Computed properties of SrTiPt2In (I-4m2)

This crystal was derived from SrTiPt2Al (I-4m2) by replacing Al by In.

Method
The geometry is from r2SCAN (our DFT code, 500 eV cutoff) under symmetry constraints. Values from the hybrid HSE06 (our DFT code), PBEsol (our DFT code) and the machine-learned potential PET-MAD-S 1.6 follow a separate relaxation.

Computing times, on virtual CPUs of a shared AMD EPYC server
Method | k-points | One run
r2SCAN (our DFT code) | 8×8×8 | 56 s on 1 CPU
r2SCAN (VASP) | 8×8×8 | not given
PBEsol (our DFT code) | 8×8×8 | 46 s on 1 CPU
rSCAN (GPAW) | 8×8×8 | not given
HSE06 (our DFT code) | 7×7×7 | 56 s on 4 CPUs
PET-MAD-S 1.6 | n/a | under 1 s on 1 CPU
One run is the wall time to compute the 5-atom cell from scratch, at fixed geometry with those k-points, plus any analysis of its bands, orbitals and charges, which differs between methods.

HSE06 tends to make a metal's bands too wide and its moments too large, so a GGA is often nearer to measurement. The density of states is a broadened average over interpolated bands, and can be 20% or more from the value at the Fermi level itself.

Structure
{"space_group": "I-4m2 (No. 119)", "abc_angstrom": [4.291, 4.291, 11.773], "angles": [90, 90, 90], "sites": [["In", "2d", 0.5, 0, 0.25], ["Ti", "2c", 0, 0.5, 0.25], ["Sr", "2a", 0, 0, 0], ["Pt", "4e", 0, 0, 0.3882]]}

Properties
Property | r2SCAN | HSE06 | PBEsol | PET-MAD-S 1.6
Formation energy (eV/atom) | −0.804 | −0.759 | −0.684 | −0.829
Volume per atom (Å³) | 21.67 | 21.65 | 21.17 | 21.66
Bulk modulus (GPa) | n/a | n/a | 107 | 95
Density of states at E_F (states/eV per atom) | 0.96 | 0.76 | 1.02 | n/a
Shear modulus (GPa) | n/a | n/a | 22 | 29
Debye temperature from elasticity (K) | n/a | n/a | 179 | 208
Highest phonon at Γ (cm⁻¹) | 209 | 209 | 213 | 212

It has no band gap in r2SCAN. It has none in HSE06 either.

Stability
At 0 K, r2SCAN finds no imaginary vibration at the zone centre, though HSE06 finds it unstable against strain.